Orthorhombic Ba2Co5Si4 from first principles

The starting structure is that of Ba2Pd5Ge4 (Cmce), with Pd replaced by Co, and Ge replaced by Si.

Method
VASP relaxed the atoms and the lattice in PBE, with PBE PAW potentials (Si, Co, Ba_sv_GW), a 520 eV cutoff, Gaussian smearing of 0.1 eV and 3×3×5 k-points along the computed cell's own vectors. The spins are collinear and spin–orbit coupling is left out, so no moment has an orbital part. An atom's moment is the part within a sphere round it, so the atoms' moments needn't add up to the cell's.

Computing times, on virtual CPUs of a shared server
Method | k-points | Work | Runs | Total CPU time
PBE (VASP) | 3×3×5 | 1 cell of 22 atoms, relaxed | 5 | 3.5 h
A total includes any relaxation, mostly from another method's geometry, and further runs for band edges, spin states, other properties or references, whose cells and meshes can differ.

The PBE formation energy is against the pure elements, each relaxed by the same method, and has no fitted corrections. In a test on known compounds, such values lay typically 0.05 eV per atom from measured enthalpies, and over 0.18 in one case of ten. It doesn't show whether the crystal is stable against other compounds.

Structure
The crystal is orthorhombic, Cmce (No. 64), with a = 10.196 Å, b = 13.142 Å, c = 5.498 Å. These and the sites are of the conventional cell, and the computed one has 22 atoms.

Element | Site | Position | Spin moment in PBE (μB)
Si | 16g | 0.3222, 0.3771, 0.0535 | 0.00
Co | 8e | 1/4, 0.2324, 1/4 | 0.00
Co | 8e | 1/4, 0.0205, 1/4 | 0.00
Co | 4a | 0, 0, 0 | 0.00
Ba | 8f | 0, 0.1399, 0.4615 | 0.00

Results
Net spin moment of the 22-atom cell: PBE gives 0.00 μB
Formation energy: PBE gives −0.371 eV/atom
Volume: PBE gives 16.74 Å³ per atom

In PBE the state given has no atom with a moment of 0.1 μB or more, and no gap or one of under 0.1 eV. Its spins started with sizes of 2.5 μB on Co. The crystal was first relaxed from a start with parallel spins, and two other patterns of signs were then tried at that geometry. Both ended with much the same moments as the first. An order that wasn't tried may lie lower. The relaxation kept the symmetry of the atoms and their starting spins. Any distortions of under 0.02 Å were then averaged out.